Relaxed structures: Sc2GaN3

In Sc2GaN3, every Sc atom was replaced by Al or In. Each began in the structure of Sc2GaN3, and the atoms and the lattice relaxed within its symmetry.

In2GaN3 (Immm), held on the lattice of Sc2GaN3, relaxed in PBEsol (Quantum ESPRESSO):
{"group": "Immm", "cell": {"a": 3.107, "b": 4.459, "c": 9.209}, "sites": [["Ga", "2a", 0, 0, 0], ["In", "4i", 0, 0, 0.3333], ["N", "2d", 0, 0.5, 0], ["N", "4j", 0, 0.5, 0.3474]]}
